Relaxed structures: HfNbZn2

In HfNbZn2, one Hf atom in 8 was replaced by Sc, Ti or Ta. All runs used one cell of 32 atoms, in which the atoms and the lattice relaxed.

HfNbZn2 (P4/mmm), relaxed in r2SCAN:
{"group": "P4/mmm", "cell": {"a": 4.141, "c": 3.904}, "sites": [["Hf", "1a", 0, 0, 0], ["Nb", "1c", 0.5, 0.5, 0], ["Zn", "2e", 0, 0.5, 0.5]]}

HfNbZn2 (P4/mmm), relaxed in PBEsol:
{"group": "P4/mmm", "cell": {"a": 4.11, "c": 3.874}, "sites": [["Hf", "1a", 0, 0, 0], ["Nb", "1c", 0.5, 0.5, 0], ["Zn", "2e", 0, 0.5, 0.5]]}

HfNbZn2 (P4/mmm), relaxed in HSE06:
{"group": "P4/mmm", "cell": {"a": 4.147, "c": 3.955}, "sites": [["Hf", "1a", 0, 0, 0], ["Nb", "1c", 0.5, 0.5, 0], ["Zn", "2e", 0, 0.5, 0.5]]}

Sc substituting for Hf in HfNbZn2 (P4/mmm), 1 in 8, relaxed in r2SCAN:
{"group": "I4/mmm", "cell": {"a": 8.296, "c": 15.583}, "sites": [["Hf", "2b", 0, 0, 0.5], ["Hf", "4c", 0, 0.5, 0], ["Hf", "4d", 0, 0.5, 0.25], ["Hf", "4e", 0, 0, 0.2506], ["Nb", "8f", 0.25, 0.25, 0.25], ["Nb", "8h", 0.2487, 0.2487, 0.5], ["Sc", "2a", 0, 0, 0], ["Zn", "16n", 0, 0.2497, 0.1247], ["Zn", "16n", 0, 0.2501, 0.375]]}

Sc substituting for Hf in HfNbZn2 (P4/mmm), 1 in 8, relaxed in PBEsol:
{"group": "I4/mmm", "cell": {"a": 8.227, "c": 15.469}, "sites": [["Hf", "2b", 0, 0, 0.5], ["Hf", "4c", 0, 0.5, 0], ["Hf", "4d", 0, 0.5, 0.25], ["Hf", "4e", 0, 0, 0.2506], ["Nb", "8f", 0.25, 0.25, 0.25], ["Nb", "8h", 0.2485, 0.2485, 0.5], ["Sc", "2a", 0, 0, 0], ["Zn", "16n", 0, 0.2493, 0.1246], ["Zn", "16n", 0, 0.2501, 0.375]]}

Sc substituting for Hf in HfNbZn2 (P4/mmm), 1 in 8, relaxed in HSE06:
{"group": "I4/mmm", "cell": {"a": 8.306, "c": 15.791}, "sites": [["Hf", "2b", 0, 0, 0.5], ["Hf", "4c", 0, 0.5, 0], ["Hf", "4d", 0, 0.5, 0.25], ["Hf", "4e", 0, 0, 0.2505], ["Nb", "8f", 0.25, 0.25, 0.25], ["Nb", "8h", 0.249, 0.249, 0.5], ["Sc", "2a", 0, 0, 0], ["Zn", "16n", 0, 0.2499, 0.3751], ["Zn", "16n", 0, 0.2499, 0.1247]]}

Ti substituting for Hf in HfNbZn2 (P4/mmm), 1 in 8, relaxed in r2SCAN:
{"group": "I4/mmm", "cell": {"a": 8.248, "c": 15.6}, "sites": [["Hf", "2b", 0, 0, 0.5], ["Hf", "4c", 0, 0.5, 0], ["Hf", "4d", 0, 0.5, 0.25], ["Hf", "4e", 0, 0, 0.251], ["Nb", "8f", 0.25, 0.25, 0.25], ["Nb", "8h", 0.2467, 0.2467, 0], ["Ti", "2a", 0, 0, 0], ["Zn", "16n", 0, 0.2455, 0.1241], ["Zn", "16n", 0, 0.2502, 0.3755]]}

Ti substituting for Hf in HfNbZn2 (P4/mmm), 1 in 8, relaxed in PBEsol:
{"group": "I4/mmm", "cell": {"a": 8.185, "c": 15.482}, "sites": [["Hf", "2b", 0, 0, 0.5], ["Hf", "4c", 0, 0.5, 0], ["Hf", "4d", 0, 0.5, 0.25], ["Hf", "4e", 0, 0, 0.2511], ["Nb", "8f", 0.25, 0.25, 0.25], ["Nb", "8h", 0.2468, 0.2468, 0], ["Ti", "2a", 0, 0, 0], ["Zn", "16n", 0, 0.2453, 0.1241], ["Zn", "16n", 0, 0.2503, 0.3755]]}

Ti substituting for Hf in HfNbZn2 (P4/mmm), 1 in 8, relaxed in HSE06:
{"group": "I4/mmm", "cell": {"a": 8.259, "c": 15.796}, "sites": [["Hf", "2b", 0, 0, 0.5], ["Hf", "4c", 0, 0.5, 0], ["Hf", "4d", 0, 0.5, 0.25], ["Hf", "4e", 0, 0, 0.251], ["Nb", "8f", 0.25, 0.25, 0.25], ["Nb", "8h", 0.2463, 0.2463, 0], ["Ti", "2a", 0, 0, 0], ["Zn", "16n", 0, 0.2455, 0.124], ["Zn", "16n", 0, 0.2503, 0.3755]]}

Ta substituting for Hf in HfNbZn2 (P4/mmm), 1 in 8, relaxed in r2SCAN:
{"group": "I4/mmm", "cell": {"a": 8.243, "c": 15.651}, "sites": [["Hf", "2b", 0, 0, 0.5], ["Hf", "4c", 0, 0.5, 0], ["Hf", "4d", 0, 0.5, 0.25], ["Hf", "4e", 0, 0, 0.2501], ["Nb", "8f", 0.25, 0.25, 0.25], ["Nb", "8h", 0.2461, 0.2461, 0], ["Ta", "2a", 0, 0, 0], ["Zn", "16n", 0, 0.2471, 0.1246], ["Zn", "16n", 0, 0.2498, 0.3754]]}

Ta substituting for Hf in HfNbZn2 (P4/mmm), 1 in 8, relaxed in PBEsol:
{"group": "I4/mmm", "cell": {"a": 8.177, "c": 15.551}, "sites": [["Hf", "2b", 0, 0, 0.5], ["Hf", "4c", 0, 0.5, 0], ["Hf", "4d", 0, 0.5, 0.25], ["Hf", "4e", 0, 0, 0.2503], ["Nb", "8f", 0.25, 0.25, 0.25], ["Nb", "8h", 0.2461, 0.2461, 0], ["Ta", "2a", 0, 0, 0], ["Zn", "16n", 0, 0.2471, 0.1247], ["Zn", "16n", 0, 0.2499, 0.3755]]}

Ta substituting for Hf in HfNbZn2 (P4/mmm), 1 in 8, relaxed in HSE06:
{"group": "I4/mmm", "cell": {"a": 8.253, "c": 15.852}, "sites": [["Hf", "2b", 0, 0, 0.5], ["Hf", "4c", 0, 0.5, 0], ["Hf", "4d", 0, 0.5, 0.25], ["Hf", "4e", 0, 0, 0.25], ["Nb", "8f", 0.25, 0.25, 0.25], ["Nb", "8h", 0.2459, 0.2459, 0], ["Ta", "2a", 0, 0, 0], ["Zn", "16n", 0, 0.2469, 0.1245], ["Zn", "16n", 0, 0.25, 0.3754]]}
